Computed properties of LiSn2BiSe4 (P2/m)

The starting structure is a calculated one from the Alexandria database (agm004819770).

Method
Our DFT code relaxed the cell in r2SCAN, with our DFT code's soft PAW datasets, plane waves to 500 eV, Gaussian smearing of 0.02 eV. A copy was also relaxed with PBEsol (our DFT code), the machine-learned potential PET-OMat-S and N12 (VASP).

Computing times, on virtual CPUs of a shared AMD EPYC server
Method | k-points | One run
r2SCAN (our DFT code) | 4×6×4 | 61 s on 1 CPU
r2SCAN (VASP) | 4×6×4 | not given
PBEsol (our DFT code) | 4×6×4 | 41 s on 1 CPU
N12 (VASP) | 4×6×4 | not given
r2SCAN+SOC (our DFT code) | 4×6×4 | 75 s on 2 CPUs
HSE06 (our DFT code) | 2×3×2 | 39 s on 1 CPU
PET-OMat-S | n/a | under 1 s on 1 CPU
One run is the wall time to compute the 8-atom cell from scratch, at fixed geometry with those k-points, plus any analysis of its bands, orbitals and charges, which differs between methods. Semilocal runs correct the energies, forces and stresses of HSE06 (our DFT code) for a coarse k-mesh, and a single run's time leaves them out.

N12 is a nonseparable gradient functional of the Minnesota family, fitted to molecules and solids.

Properties
Property | Method and value
Formation energy (eV/atom) | r2SCAN gives −0.589, PBEsol gives −0.566, PET-OMat-S gives −0.555, N12 gives −0.499
Bulk modulus (GPa) | PBEsol gives 52, PET-OMat-S gives 45, N12 gives 48
Shear modulus (GPa) | PBEsol gives 29, PET-OMat-S gives 22, N12 gives 27

Stability
At 0 K, PBEsol finds it unstable, with imaginary vibration at the zone centre (down to 35i cm⁻¹).

Structure
The crystal is monoclinic (P2/m). Its primitive cell in JSON:
{"lattice_angstrom": [[7.1925, 0.0, 0.007], [0.0, 4.209, 0.0], [-2.3164, 0.0, 6.8189]], "species": ["Li", "Se", "Se", "Se", "Se", "Sn", "Sn", "Bi"], "fractional": [[0.0, 0.0, 0.0], [0.2412, 0.0, 0.7599], [0.7588, 0.0, 0.2401], [0.2417, 0.5, 0.2423], [0.7583, 0.5, 0.7577], [0.0, 0.5, 0.5], [0.5, 0.0, 0.5], [0.5, 0.5, 0.0]]}

Li has 6 Se at 2.81 to 2.92 Å; Sn has 6 Se at 2.92 to 3.03 Å; Bi has 6 Se at 2.93 to 2.97 Å.